Relaxed structures: FePt3

One point defect at a time was put into FePt3: Fe vacancy; Fe-on-Pt antisite (site 1 of 2). The perfect cell has 32 atoms. Its lattice was held, and the atoms relaxed.

FePt3 (I4/mmm), spin-polarized, relaxed in r2SCAN (VASP):
{"group": "I4/mmm", "cell": {"a": 3.899, "c": 7.753}, "sites": [["Fe", "2a", 0, 0, 0], ["Pt", "2b", 0, 0, 0.5], ["Pt", "4d", 0, 0.5, 0.25]]}

FePt3 (I4/mmm), spin-polarized, relaxed in PBEsol (VASP):
{"group": "I4/mmm", "cell": {"a": 3.856, "c": 7.702}, "sites": [["Fe", "2a", 0, 0, 0], ["Pt", "2b", 0, 0, 0.5], ["Pt", "4d", 0, 0.5, 0.25]]}

A neutral Fe vacancy in FePt3 (I4/mmm), 32-atom cell, spin-polarized, relaxed in r2SCAN (VASP):
{"group": "I4/mmm", "cell": {"a": 7.797, "c": 15.506}, "sites": [["Fe", "2b", 0, 0, 0.5], ["Fe", "4c", 0, 0.5, 0], ["Fe", "8f", 0.25, 0.25, 0.25], ["Pt", "4d", 0, 0.5, 0.25], ["Pt", "4e", 0, 0, 0.2497], ["Pt", "8h", 0.2479, 0.2479, 0], ["Pt", "16n", 0, 0.2487, 0.1249], ["Pt", "16n", 0, 0.2508, 0.375]]}

A neutral Fe vacancy in FePt3 (I4/mmm), 32-atom cell, spin-polarized, relaxed in PBEsol (VASP):
{"group": "I4/mmm", "cell": {"a": 7.712, "c": 15.403}, "sites": [["Fe", "2b", 0, 0, 0.5], ["Fe", "4c", 0, 0.5, 0], ["Fe", "8f", 0.25, 0.25, 0.25], ["Pt", "4d", 0, 0.5, 0.25], ["Pt", "4e", 0, 0, 0.2497], ["Pt", "8h", 0.2476, 0.2476, 0], ["Pt", "16n", 0, 0.2487, 0.1247], ["Pt", "16n", 0, 0.2507, 0.3753]]}

A neutral Fe-on-Pt antisite (site 1 of 2) in FePt3 (I4/mmm), 32-atom cell, spin-polarized, relaxed in r2SCAN (VASP):
{"group": "I4/mmm", "cell": {"a": 7.797, "c": 15.506}, "sites": [["Fe", "2a", 0, 0, 0], ["Fe", "4d", 0, 0.5, 0.25], ["Fe", "4e", 0, 0, 0.2493], ["Fe", "8h", 0.2496, 0.2496, 0.5], ["Pt", "2b", 0, 0, 0.5], ["Pt", "4c", 0, 0.5, 0], ["Pt", "8f", 0.25, 0.25, 0.25], ["Pt", "16n", 0, 0.246, 0.1216], ["Pt", "16n", 0, 0.2513, 0.374]]}

A neutral Fe-on-Pt antisite (site 1 of 2) in FePt3 (I4/mmm), 32-atom cell, spin-polarized, relaxed in PBEsol (VASP):
{"group": "I4/mmm", "cell": {"a": 7.712, "c": 15.403}, "sites": [["Fe", "2a", 0, 0, 0], ["Fe", "4d", 0, 0.5, 0.25], ["Fe", "4e", 0, 0, 0.2494], ["Fe", "8h", 0.2497, 0.2497, 0], ["Pt", "2b", 0, 0, 0.5], ["Pt", "4c", 0, 0.5, 0], ["Pt", "8f", 0.25, 0.25, 0.25], ["Pt", "16n", 0, 0.2458, 0.122], ["Pt", "16n", 0, 0.2516, 0.3745]]}
